Relaxed structures: TiSnS4

Hydrostatic pressure was applied to TiSnS4. The atoms and the lattice relaxed at each pressure.

TiSnS4 (Imma), at 1 GPa, relaxed in PBEsol (GPAW):
{"group": "Imma", "cell": {"a": 6.814, "b": 7.241, "c": 10.06}, "sites": [["S", "8h", 0, 0.014, 0.2575], ["S", "8i", 0.2399, 0.25, 0.4945], ["Sn", "4a", 0, 0, 0], ["Ti", "4c", 0.25, 0.25, 0.25]]}

TiSnS4 (Imma), at 2 GPa, relaxed in PBEsol (GPAW):
{"group": "Imma", "cell": {"a": 6.776, "b": 7.192, "c": 9.979}, "sites": [["S", "8h", 0, 0.0121, 0.2588], ["S", "8i", 0.2381, 0.25, 0.4958], ["Sn", "4a", 0, 0, 0], ["Ti", "4c", 0.25, 0.25, 0.25]]}

TiSnS4 (Imma), at 3 GPa, relaxed in PBEsol (GPAW):
{"group": "Imma", "cell": {"a": 6.738, "b": 7.145, "c": 9.911}, "sites": [["S", "8h", 0, 0.0101, 0.2598], ["S", "8i", 0.2363, 0.25, 0.4968], ["Sn", "4a", 0, 0, 0], ["Ti", "4c", 0.25, 0.25, 0.25]]}

TiSnS4 (Imma), at 4 GPa, relaxed in PBEsol (GPAW):
{"group": "Imma", "cell": {"a": 6.705, "b": 7.105, "c": 9.845}, "sites": [["S", "8h", 0, 0.0084, 0.2609], ["S", "8i", 0.2347, 0.25, 0.4979], ["Sn", "4a", 0, 0, 0], ["Ti", "4c", 0.25, 0.25, 0.25]]}
